Computed properties of ZrTiW2N4 (I-4m2)

This crystal was modelled from ZrTiNb2N4 (I-4m2; itself made from TiN by substitution) by replacing Nb by W.

How was it computed?
The geometry is from r2SCAN (our DFT code, 500 eV cutoff) under symmetry constraints. Values from PBEsol (our DFT code) and the machine-learned potential PET-MAD-S 1.6 follow a separate relaxation.

Computing times, on virtual CPUs of a shared Intel Xeon (Granite Rapids) server
Method | k-points | One run
r2SCAN (our DFT code) | 12×12×12 | 3 min on 2 CPUs
r2SCAN (VASP) | 12×12×12 | not given
PBEsol (our DFT code) | 12×12×12 | 2.1 min on 1 CPU
SCAN (VASP) | 12×12×12 | not given
PET-MAD-S 1.6 | n/a | under 1 s on 1 CPU
One run is the wall time to compute the 8-atom cell from scratch, at fixed geometry with those k-points, plus any analysis of its bands, orbitals and charges, which differs between methods.

A machine-learned potential finds that this structure, once disturbed, distorts and gains at least 92 meV per atom. The density of states is a broadened average over interpolated bands, and can be 20% or more from the value at the Fermi level itself.

What does the calculation predict?
Property | Method and value
Formation energy (eV/atom) | r2SCAN gives −0.870, PBEsol gives −0.946, PET-MAD-S 1.6 gives −0.828
Volume per atom (Å³) | r2SCAN gives 10.42, PBEsol gives 10.23, PET-MAD-S 1.6 gives 10.43
Density of states at E_F (states/eV per atom) | r2SCAN gives 0.52, PBEsol gives 0.53
Highest phonon at Γ (cm⁻¹) | PBEsol gives 632, PET-MAD-S 1.6 gives 543

It has no band gap in r2SCAN, and the states at the Fermi level are mainly W d and Ti d.

What is known of its stability?
At 0 K, PBEsol finds it unstable, with imaginary vibration at the zone centre (down to 193i cm⁻¹).

Where are the atoms?
{"space_group": "I-4m2 (No. 119)", "abc_angstrom": [4.38, 4.38, 8.693], "angles": [90, 90, 90], "sites": [["N", "4e", 0, 0, 0.2467], ["N", "4f", 0, 0.5, 0.0054], ["Ti", "2a", 0, 0, 0], ["Zr", "2d", 0.5, 0, 0.25], ["W", "2b", 0, 0, 0.5], ["W", "2c", 0, 0.5, 0.25]]}